Relaxed structures: SrCuAs

The amount of Sn in SrCuAs was varied, by putting it in place of one As atom in cells of 72, 48 and 24 atoms. In each cell the atoms and the lattice relaxed.

SrCuAs (P63/mmc), relaxed in vdW-DF-cx (VASP):
{"group": "P6_3/mmc", "cell": {"a": 4.246, "c": 8.432}, "sites": [["As", "2d", "1/3", "2/3", 0.75], ["Cu", "2c", "1/3", "2/3", 0.25], ["Sr", "2a", 0, 0, 0]]}

SrCuAs (P63/mmc), relaxed in r2SCAN+D3(BJ) (our DFT code):
{"group": "P6_3/mmc", "cell": {"a": 4.223, "c": 8.471}, "sites": [["As", "2d", "1/3", "2/3", 0.75], ["Cu", "2c", "1/3", "2/3", 0.25], ["Sr", "2a", 0, 0, 0]]}

SrCuAs (P63/mmc), relaxed in HSE06 (our DFT code):
{"group": "P6_3/mmc", "cell": {"a": 4.284, "c": 8.518}, "sites": [["As", "2d", "1/3", "2/3", 0.75], ["Cu", "2c", "1/3", "2/3", 0.25], ["Sr", "2a", 0, 0, 0]]}

Sn substituting for As in SrCuAs (P63/mmc), 4.17% Sn, relaxed in r2SCAN (our DFT code):
{"group": "R32", "cell": {"a": 14.733, "c": 25.852}, "sites": [["As", "6c", 0, 0, 0.1664], ["As", "9d", 0, 0.1664, 0], ["As", "9d", 0, 0.6671, 0], ["As", "9e", 0, 0.4999, 0.5], ["As", "18f", 0.0001, 0.1671, 0.6675], ["As", "18f", 0.0032, 0.5015, 0.8333], ["Cu", "3a", 0, 0, 0], ["Cu", "6c", 0, 0, 0.3343], ["Cu", "9d", 0, 0.4998, 0], ["Cu", "9e", 0, 0.1736, 0.5], ["Cu", "9e", 0, 0.6662, 0.5], ["Cu", "18f", 0.0003, 0.4998, 0.6664], ["Cu", "18f", 0.0009, 0.1662, 0.8334], ["Sn", "3b", 0, 0, 0.5], ["Sr", "18f", 0, 0.3334, 0.75], ["Sr", "18f", 0, 0.831, 0.416], ["Sr", "18f", 0.0001, 0.8341, 0.7497], ["Sr", "18f", 0.0001, 0.8337, 0.9167]]}

Sn substituting for As in SrCuAs (P63/mmc), 4.17% Sn, relaxed in PBEsol (our DFT code):
{"group": "R32", "cell": {"a": 14.605, "c": 25.514}, "sites": [["As", "6c", 0, 0, 0.1665], ["As", "9d", 0, 0.1664, 0], ["As", "9d", 0, 0.667, 0], ["As", "9e", 0, 0.5, 0.5], ["As", "18f", 0.0001, 0.1671, 0.6673], ["As", "18f", 0.0032, 0.5016, 0.8333], ["Cu", "3a", 0, 0, 0], ["Cu", "6c", 0, 0, 0.3349], ["Cu", "9d", 0, 0.4998, 0], ["Cu", "9e", 0, 0.174, 0.5], ["Cu", "9e", 0, 0.6661, 0.5], ["Cu", "18f", 0.0003, 0.4999, 0.6665], ["Cu", "18f", 0.001, 0.1662, 0.8333], ["Sn", "3b", 0, 0, 0.5], ["Sr", "18f", 0.0001, 0.8307, 0.4161], ["Sr", "18f", 0.0001, 0.3335, 0.5833], ["Sr", "18f", 0.0001, 0.8343, 0.7496], ["Sr", "18f", 0.0002, 0.8337, 0.9167]]}

Sn substituting for As in SrCuAs (P63/mmc), 4.17% Sn, relaxed in r2SCAN+D3(BJ) (our DFT code):
{"group": "R32", "cell": {"a": 14.651, "c": 25.556}, "sites": [["As", "6c", 0, 0, 0.1664], ["As", "9d", 0, 0.1664, 0], ["As", "9d", 0, 0.6671, 0], ["As", "9e", 0, 0.4999, 0.5], ["As", "18f", 0.0001, 0.1671, 0.6674], ["As", "18f", 0.0032, 0.5016, 0.8333], ["Cu", "3a", 0, 0, 0], ["Cu", "6c", 0, 0, 0.3346], ["Cu", "9d", 0, 0.4998, 0], ["Cu", "9e", 0, 0.1736, 0.5], ["Cu", "9e", 0, 0.6661, 0.5], ["Cu", "18f", 0.0003, 0.4998, 0.6665], ["Cu", "18f", 0.001, 0.1662, 0.8333], ["Sn", "3b", 0, 0, 0.5], ["Sr", "18f", 0, 0.3333, 0.0833], ["Sr", "18f", 0, 0.8309, 0.4161], ["Sr", "18f", 0.0001, 0.8342, 0.7497], ["Sr", "18f", 0.0002, 0.8337, 0.9167]]}

Sn substituting for As in SrCuAs (P63/mmc), 4.17% Sn, relaxed in HSE06 (VASP):
{"group": "R32", "cell": {"a": 14.865, "c": 25.672}, "sites": [["As", "6c", 0, 0, 0.3336], ["As", "9d", 0, 0.5, 0], ["As", "9e", 0, 0.1664, 0.5], ["As", "9e", 0, 0.667, 0.5], ["As", "18f", 0.0001, 0.1672, 0.1677], ["As", "18f", 0.0032, 0.5016, 0.3332], ["Cu", "3b", 0, 0, 0.5], ["Cu", "6c", 0, 0, 0.1654], ["Cu", "9d", 0, 0.1734, 0], ["Cu", "9d", 0, 0.6662, 0], ["Cu", "9e", 0, 0.4997, 0.5], ["Cu", "18f", 0.0003, 0.4998, 0.1664], ["Cu", "18f", 0.0009, 0.1662, 0.3333], ["Sn", "3a", 0, 0, 0], ["Sr", "18f", 0, 0.3333, 0.4167], ["Sr", "18f", 0, 0.8312, 0.084], ["Sr", "18f", 0, 0.8341, 0.7503], ["Sr", "18f", 0.0001, 0.8336, 0.4168]]}

Sn substituting for As in SrCuAs (P63/mmc), 6.25% Sn, relaxed in r2SCAN (our DFT code):
{"group": "Fmm2", "cell": {"a": 17.024, "b": 17.284, "c": 14.742}, "sites": [["As", "4a", 0, 0, 0.9166], ["As", "8b", 0.25, 0.25, 0.0835], ["As", "8c", 0, 0.2491, 0.0834], ["As", "8d", 0.1259, 0, 0.669], ["As", "8d", 0.126, 0, 0.1643], ["As", "8d", 0.2486, 0, 0.9167], ["As", "16e", 0.1253, 0.2488, 0.8332], ["Cu", "4a", 0, 0, 0.0827], ["Cu", "4a", 0, 0, 0.5905], ["Cu", "8b", 0.25, 0.25, 0.4164], ["Cu", "8c", 0, 0.2488, 0.4165], ["Cu", "8d", 0.1247, 0, 0.8345], ["Cu", "8d", 0.1299, 0, 0.3295], ["Cu", "8d", 0.2495, 0, 0.5826], ["Cu", "16e", 0.1251, 0.2499, 0.6669], ["Sn", "4a", 0, 0, 0.4168], ["Sr", "8c", 0, 0.1256, 0.7505], ["Sr", "8c", 0, 0.1262, 0.2478], ["Sr", "16e", 0.1247, 0.1256, 0.9995], ["Sr", "16e", 0.1266, 0.1263, 0.5012], ["Sr", "16e", 0.2498, 0.1253, 0.2502]]}

Sn substituting for As in SrCuAs (P63/mmc), 6.25% Sn, relaxed in PBEsol (our DFT code):
{"group": "Fmm2", "cell": {"a": 16.877, "b": 17.061, "c": 14.616}, "sites": [["As", "4a", 0, 0, 0.3334], ["As", "8b", 0.25, 0.25, 0.1665], ["As", "8c", 0, 0.2493, 0.1666], ["As", "8d", 0.1259, 0, 0.581], ["As", "8d", 0.126, 0, 0.0858], ["As", "8d", 0.2486, 0, 0.3333], ["As", "16e", 0.1252, 0.2491, 0.4168], ["Cu", "4a", 0, 0, 0.1674], ["Cu", "4a", 0, 0, 0.6591], ["Cu", "8b", 0.25, 0.25, 0.3336], ["Cu", "8c", 0, 0.2478, 0.8335], ["Cu", "8d", 0.1247, 0, 0.4155], ["Cu", "8d", 0.1302, 0, 0.9207], ["Cu", "8d", 0.2495, 0, 0.6673], ["Cu", "16e", 0.1251, 0.2499, 0.5831], ["Sn", "4a", 0, 0, 0.8332], ["Sr", "8c", 0, 0.1257, 0.4992], ["Sr", "8c", 0, 0.126, 0.0026], ["Sr", "16e", 0.1246, 0.1257, 0.2506], ["Sr", "16e", 0.1268, 0.1261, 0.7486], ["Sr", "16e", 0.2499, 0.1253, 0.9998]]}

Sn substituting for As in SrCuAs (P63/mmc), 6.25% Sn, relaxed in r2SCAN+D3(BJ) (our DFT code):
{"group": "Fmm2", "cell": {"a": 16.934, "b": 17.088, "c": 14.658}, "sites": [["As", "4a", 0, 0, 0.3335], ["As", "8b", 0.25, 0.25, 0.1665], ["As", "8c", 0, 0.2493, 0.1666], ["As", "8d", 0.1259, 0, 0.0857], ["As", "8d", 0.1259, 0, 0.5811], ["As", "8d", 0.2485, 0, 0.3333], ["As", "16e", 0.1253, 0.2489, 0.4168], ["Cu", "4a", 0, 0, 0.1673], ["Cu", "4a", 0, 0, 0.6593], ["Cu", "8b", 0.25, 0.25, 0.3336], ["Cu", "8c", 0, 0.2482, 0.8336], ["Cu", "8d", 0.1247, 0, 0.4155], ["Cu", "8d", 0.13, 0, 0.9203], ["Cu", "8d", 0.2496, 0, 0.6673], ["Cu", "16e", 0.1251, 0.2499, 0.5832], ["Sn", "4a", 0, 0, 0.8332], ["Sr", "8c", 0, 0.1257, 0.4994], ["Sr", "8c", 0, 0.1261, 0.0024], ["Sr", "16e", 0.1246, 0.1257, 0.2505], ["Sr", "16e", 0.1267, 0.1262, 0.7488], ["Sr", "16e", 0.2498, 0.1253, 0.9998]]}

Sn substituting for As in SrCuAs (P63/mmc), 6.25% Sn, relaxed in HSE06 (our DFT code):
{"group": "Fmm2", "cell": {"a": 17.148, "b": 17.154, "c": 14.911}, "sites": [["As", "4a", 0, 0, 0.3331], ["As", "8b", 0.25, 0.25, 0.1668], ["As", "8c", 0, 0.2487, 0.1667], ["As", "8d", 0.1259, 0, 0.5804], ["As", "8d", 0.1262, 0, 0.0856], ["As", "8d", 0.2491, 0, 0.3328], ["As", "16e", 0.1253, 0.2487, 0.417], ["Cu", "4a", 0, 0, 0.1676], ["Cu", "4a", 0, 0, 0.6603], ["Cu", "8b", 0.25, 0.25, 0.3335], ["Cu", "8c", 0, 0.2482, 0.8332], ["Cu", "8d", 0.125, 0, 0.4157], ["Cu", "8d", 0.1296, 0, 0.9213], ["Cu", "8d", 0.2493, 0, 0.6678], ["Cu", "16e", 0.1251, 0.2499, 0.5828], ["Sn", "4a", 0, 0, 0.8329], ["Sr", "8c", 0, 0.1256, 0.4993], ["Sr", "8c", 0, 0.1261, 0.002], ["Sr", "16e", 0.1247, 0.1258, 0.2504], ["Sr", "16e", 0.1264, 0.1263, 0.7488], ["Sr", "16e", 0.2499, 0.1253, 0.9998]]}

Sn substituting for As in SrCuAs (P63/mmc), 12.5% Sn, relaxed in r2SCAN (our DFT code):
{"group": "P-6m2", "cell": {"a": 8.531, "c": 8.72}, "sites": [["As", "1e", "2/3", "1/3", 0], ["As", "3j", 0.1672, 0.3344, 0], ["As", "3k", 0.5005, 0.0009, 0.5], ["Cu", "1a", 0, 0, 0], ["Cu", "1f", "2/3", "1/3", 0.5], ["Cu", "3j", 0.0018, 0.5009, 0], ["Cu", "3k", 0.1728, 0.3455, 0.5], ["Sn", "1b", 0, 0, 0.5], ["Sr", "2h", "1/3", "2/3", 0.2486], ["Sr", "6n", 0.3362, 0.1681, 0.2455]]}

Sn substituting for As in SrCuAs (P63/mmc), 12.5% Sn, relaxed in PBEsol (our DFT code):
{"group": "P-6m2", "cell": {"a": 8.46, "c": 8.603}, "sites": [["As", "1e", "2/3", "1/3", 0], ["As", "3j", 0.1671, 0.3343, 0], ["As", "3k", 0.5006, 0.0012, 0.5], ["Cu", "1a", 0, 0, 0], ["Cu", "1f", "2/3", "1/3", 0.5], ["Cu", "3j", 0.0017, 0.5009, 0], ["Cu", "3k", 0.173, 0.3461, 0.5], ["Sn", "1b", 0, 0, 0.5], ["Sr", "2h", "1/3", "2/3", 0.2488], ["Sr", "6n", 0.3365, 0.1682, 0.2455]]}

Sn substituting for As in SrCuAs (P63/mmc), 12.5% Sn, relaxed in vdW-DF-cx (VASP):
{"group": "P-6m2", "cell": {"a": 8.528, "c": 8.577}, "sites": [["As", "1e", "2/3", "1/3", 0], ["As", "3j", 0.1672, 0.3344, 0], ["As", "3k", 0.5006, 0.0011, 0.5], ["Cu", "1a", 0, 0, 0], ["Cu", "1f", "2/3", "1/3", 0.5], ["Cu", "3j", 0.0017, 0.5009, 0], ["Cu", "3k", 0.1724, 0.3448, 0.5], ["Sn", "1b", 0, 0, 0.5], ["Sr", "2h", "1/3", "2/3", 0.249], ["Sr", "6n", 0.3366, 0.1683, 0.2457]]}

Sn substituting for As in SrCuAs (P63/mmc), 12.5% Sn, relaxed in r2SCAN+D3(BJ) (our DFT code):
{"group": "P-6m2", "cell": {"a": 8.485, "c": 8.622}, "sites": [["As", "1e", "2/3", "1/3", 0], ["As", "3j", 0.1672, 0.3344, 0], ["As", "3k", 0.5005, 0.001, 0.5], ["Cu", "1a", 0, 0, 0], ["Cu", "1f", "2/3", "1/3", 0.5], ["Cu", "3j", 0.0018, 0.5009, 0], ["Cu", "3k", 0.1727, 0.3454, 0.5], ["Sn", "1b", 0, 0, 0.5], ["Sr", "2h", "1/3", "2/3", 0.2488], ["Sr", "6n", 0.3364, 0.1682, 0.2457]]}

Sn substituting for As in SrCuAs (P63/mmc), 12.5% Sn, relaxed in HSE06 (our DFT code):
{"group": "P-6m2", "cell": {"a": 8.601, "c": 8.683}, "sites": [["As", "1e", "2/3", "1/3", 0], ["As", "3j", 0.1673, 0.3346, 0], ["As", "3k", 0.5006, 0.0012, 0.5], ["Cu", "1a", 0, 0, 0], ["Cu", "1f", "2/3", "1/3", 0.5], ["Cu", "3j", 0.0019, 0.501, 0], ["Cu", "3k", 0.173, 0.3459, 0.5], ["Sn", "1b", 0, 0, 0.5], ["Sr", "2h", "1/3", "2/3", 0.2475], ["Sr", "6n", 0.3361, 0.168, 0.2444]]}
